Relaxed structures: FeIr3

In FeIr3, one Fe atom in 8 was replaced by Al or Mo. All runs used one cell of 32 atoms, in which the atoms and the lattice relaxed.

Al substituting for Fe in FeIr3 (Pm-3m), 1 in 8, spin-polarized, relaxed in r2SCAN:
{"group": "Pm-3m", "cell": {"a": 7.624}, "sites": [["Al", "1a", 0, 0, 0], ["Fe", "1b", 0.5, 0.5, 0.5], ["Fe", "3c", 0, 0.5, 0.5], ["Fe", "3d", 0, 0, 0.5], ["Ir", "12i", 0, 0.2513, 0.2513], ["Ir", "12j", 0.2502, 0.2502, 0.5]]}

Al substituting for Fe in FeIr3 (Pm-3m), 1 in 8, spin-polarized, relaxed in PBEsol (doubtful):
{"group": "Pm-3m", "cell": {"a": 7.535}, "sites": [["Al", "1a", 0, 0, 0], ["Fe", "1b", 0.5, 0.5, 0.5], ["Fe", "3c", 0, 0.5, 0.5], ["Fe", "3d", 0, 0, 0.5], ["Ir", "12i", 0, 0.2519, 0.2519], ["Ir", "12j", 0.2504, 0.2504, 0.5]]}

Mo substituting for Fe in FeIr3 (Pm-3m), 1 in 8, spin-polarized, relaxed in r2SCAN:
{"group": "Pm-3m", "cell": {"a": 7.638}, "sites": [["Fe", "1b", 0.5, 0.5, 0.5], ["Fe", "3c", 0, 0.5, 0.5], ["Fe", "3d", 0, 0, 0.5], ["Ir", "12i", 0, 0.2501, 0.2501], ["Ir", "12j", 0.25, 0.25, 0.5], ["Mo", "1a", 0, 0, 0]]}

Mo substituting for Fe in FeIr3 (Pm-3m), 1 in 8, spin-polarized, relaxed in PBEsol (doubtful):
{"group": "Pm-3m", "cell": {"a": 7.566}, "sites": [["Fe", "1b", 0.5, 0.5, 0.5], ["Fe", "3c", 0, 0.5, 0.5], ["Fe", "3d", 0, 0, 0.5], ["Ir", "12i", 0, 0.251, 0.251], ["Ir", "12j", 0.2496, 0.2496, 0.5], ["Mo", "1a", 0, 0, 0]]}
